Relaxed structures: MgAl2C2

The amount of P in MgAl2C2 was varied, by putting it in place of one C atom in cells of 30, 15 and 10 atoms. In each cell the atoms and the lattice relaxed.

P substituting for C in MgAl2C2 (P-3m1), 8.33% P, spin-polarized, relaxed in PBEsol (Quantum ESPRESSO):
{"group": "P31m", "cell": {"a": 5.92, "c": 11.758}, "sites": [["Al", "1a", 0, 0, 0.173], ["Al", "1a", 0, 0, 0.6693], ["Al", "2b", "1/3", "2/3", 0.1823], ["Al", "2b", "1/3", "2/3", 0.6637], ["Al", "3c", 0, 0.3312, 0.3244], ["Al", "3c", 0, 0.3677, 0.8163], ["C", "1a", 0, 0, 0.3664], ["C", "2b", "1/3", "2/3", 0.3665], ["C", "2b", "1/3", "2/3", 0.8664], ["C", "3c", 0, 0.3342, 0.6339], ["C", "3c", 0, 0.3355, 0.1407], ["Mg", "3c", 0, 0.6375, 0.0088], ["Mg", "3c", 0, 0.6678, 0.4928], ["P", "1a", 0, 0, 0.8828]]}

P substituting for C in MgAl2C2 (P-3m1), 16.7% P, relaxed in PBEsol (Quantum ESPRESSO):
{"group": "P31m", "cell": {"a": 6.007, "c": 5.959}, "sites": [["Al", "1a", 0, 0, 0.6684], ["Al", "2b", "1/3", "2/3", 0.6541], ["Al", "3c", 0, 0.636, 0.3659], ["C", "2b", "1/3", "2/3", 0.2705], ["C", "3c", 0, 0.663, 0.7216], ["Mg", "3c", 0, 0.365, 0.9948], ["P", "1a", 0, 0, 0.2354]]}

P substituting for C in MgAl2C2 (P-3m1), 25% P, relaxed in PBEsol (Quantum ESPRESSO):
10
Lattice="0 2.9902 1.7264 0 0 -3.4528 -12.5425 0 0" pbc="T T T"
C -10.608 0.997 -1.726
Al -8.465 0.997 -1.726
C -4.724 0.997 -1.726
Al -2.562 0.997 -1.726
Mg -12.181 0 0
Mg -6.482 0 0
Al -10.181 1.993 0
C -7.97 1.993 0
Al -4.42 1.993 0
P -1.392 1.993 0
